Relaxed structures: GeSiN2O

Biaxial strain was applied to GeSiN2O in the (001) plane. Positive strain is tensile. Indices refer to the conventional cell of the ordered crystal (Cm). The atoms and the rest of the lattice relaxed, so that the only stress is the imposed one.

GeSiN2O (Cm), -1.2% biaxial strain in the (001) plane, relaxed in PBEsol (Quantum ESPRESSO) (doubtful):
{"group": "Cm", "cell": {"a": 10.071, "b": 2.949, "c": 4.799, "beta": 117.1}, "sites": [["Ge", "2a", 0.3226, 0, 0.0719], ["N", "2a", 0.2072, 0, 0.2788], ["N", "2a", 0.2904, 0.5, 0.8323], ["O", "2a", 0.0048, 0.5, 0.3862], ["Si", "2a", 0.175, 0.5, 0.4304]]}

GeSiN2O (Cm), -2.4% biaxial strain in the (001) plane, relaxed in PBEsol (Quantum ESPRESSO) (doubtful):
{"group": "Cm", "cell": {"a": 9.949, "b": 2.913, "c": 4.816, "beta": 116.83}, "sites": [["Ge", "2a", 0.323, 0, 0.071], ["N", "2a", 0.2053, 0, 0.2746], ["N", "2a", 0.2925, 0.5, 0.8303], ["O", "2a", 0.0039, 0.5, 0.392], ["Si", "2a", 0.1752, 0.5, 0.4316]]}

GeSiN2O (Cm), -3.6% biaxial strain in the (001) plane, relaxed in PBEsol (Quantum ESPRESSO) (doubtful):
{"group": "Cm", "cell": {"a": 9.827, "b": 2.877, "c": 4.831, "beta": 116.57}, "sites": [["Ge", "2a", 0.3236, 0, 0.0703], ["N", "2a", 0.2032, 0, 0.2701], ["N", "2a", 0.2948, 0.5, 0.8284], ["O", "2a", 0.003, 0.5, 0.3977], ["Si", "2a", 0.1755, 0.5, 0.433]]}

GeSiN2O (Cm), -3.6% biaxial strain in the (001) plane, other dimensions held, relaxed in PBEsol (Quantum ESPRESSO) (doubtful):
{"group": "Cm", "cell": {"a": 9.827, "b": 2.877, "c": 4.744, "beta": 116.54}, "sites": [["Ge", "2a", 0.3251, 0, 0.072], ["N", "2a", 0.1989, 0, 0.2616], ["N", "2a", 0.2989, 0.5, 0.828], ["O", "2a", 0.0035, 0.5, 0.4075], ["Si", "2a", 0.1736, 0.5, 0.4303]]}
